Relaxed structures: Pb2SnTi3O9

In Pb2SnTi3O9, every Ti atom was replaced by Zr or Hf. Each began in the structure of Pb2SnTi3O9, and the atoms and the lattice relaxed within its symmetry.

Pb2SnZr3O9 (P4/mmm), unstable to distortion according to a learned potential, relaxed in r2SCAN (VASP):
{"group": "P4/mmm", "cell": {"a": 4.157, "c": 12.473}, "sites": [["O", "1d", 0.5, 0.5, 0.5], ["O", "2f", 0, 0.5, 0], ["O", "2h", 0.5, 0.5, 0.1669], ["O", "4i", 0, 0.5, 0.334], ["Pb", "2g", 0, 0, 0.1669], ["Sn", "1b", 0, 0, 0.5], ["Zr", "1c", 0.5, 0.5, 0], ["Zr", "2h", 0.5, 0.5, 0.334]]}

Pb2SnHf3O9 (P4/mmm), unstable to distortion according to a learned potential, relaxed in r2SCAN (VASP):
{"group": "P4/mmm", "cell": {"a": 4.114, "c": 12.343}, "sites": [["Hf", "1c", 0.5, 0.5, 0], ["Hf", "2h", 0.5, 0.5, 0.334], ["O", "1d", 0.5, 0.5, 0.5], ["O", "2f", 0, 0.5, 0], ["O", "2h", 0.5, 0.5, 0.1669], ["O", "4i", 0, 0.5, 0.3341], ["Pb", "2g", 0, 0, 0.1669], ["Sn", "1b", 0, 0, 0.5]]}

Pb2SnZr3O9 (P4/mmm), held on the lattice of Pb2SnTi3O9, relaxed in r2SCAN (VASP):
{"group": "P4/mmm", "cell": {"a": 3.933, "c": 11.799}, "sites": [["O", "1d", 0.5, 0.5, 0.5], ["O", "2f", 0, 0.5, 0], ["O", "2h", 0.5, 0.5, 0.1669], ["O", "4i", 0, 0.5, 0.3348], ["Pb", "2g", 0, 0, 0.1672], ["Sn", "1b", 0, 0, 0.5], ["Zr", "1c", 0.5, 0.5, 0], ["Zr", "2h", 0.5, 0.5, 0.3339]]}

Pb2SnZr3O9 (P4/mmm), held on the lattice of Pb2SnTi3O9, relaxed in PBEsol (VASP):
{"group": "P4/mmm", "cell": {"a": 3.915, "c": 11.744}, "sites": [["O", "1d", 0.5, 0.5, 0.5], ["O", "2f", 0, 0.5, 0], ["O", "2h", 0.5, 0.5, 0.1669], ["O", "4i", 0, 0.5, 0.3353], ["Pb", "2g", 0, 0, 0.1673], ["Sn", "1b", 0, 0, 0.5], ["Zr", "1c", 0.5, 0.5, 0], ["Zr", "2h", 0.5, 0.5, 0.3339]]}
